NbWMo6 (Pmmm)

This crystal was derived from WMo3 (P4/mmm; itself made from Mo by substitution) by making a 1 + 1 superlattice of W and Nb (100) planes.

Structure relaxed by PBE in the program Quantum ESPRESSO. Relaxed separately: the machine-learned potential PET-OMAD-S and r2SCAN (VASP).

Computing times, on virtual CPUs of a shared server
Method | k-points | One run
PBE (Quantum ESPRESSO) | 12×6×6 | 2.3 min on 16 CPUs
r2SCAN (VASP) | 12×6×6 | not given
PET-OMAD-S | n/a | under 1 s on 1 CPU
One run is the wall time to compute the 8-atom cell from scratch, at fixed geometry with those k-points, plus any analysis of its bands, orbitals and charges, which differs between methods.

The density of states is a broadened average over interpolated bands, and can be 20% or more from the value at the Fermi level itself.

Property | PBE | PET-OMAD-S | r2SCAN
Formation energy (eV/atom) | −0.053 | −0.042 | −0.045
Volume per atom (Å³) | 16.04 | 15.62 | 15.98
Bulk modulus (GPa) | n/a | 250 | n/a
Density of states within 0.4 eV of E_F (states/eV per atom) | 0.54 | n/a | 0.49
Shear modulus (GPa) | n/a | 91 | n/a

It has no band gap in PBE, and the states at the Fermi level are mainly Mo d.

At 0 K, local-orbital optB88-vdW in the program CP2K finds no imaginary vibration at the zone centre.

The crystal is orthorhombic (Pmmm). Its primitive cell in POSCAR format:
NbWMo6
1.0
-3.175 0 0
0 0 -6.3565
0 -6.3571 0
Mo Nb W
6 1 1
Direct
0 0.002 0.2528
0 0.498 0.2528
0.5 0.75 0.5
0.5 0.25 0.5
0 0.002 0.7472
0 0.498 0.7472
0.5 0.75 0
0.5 0.25 0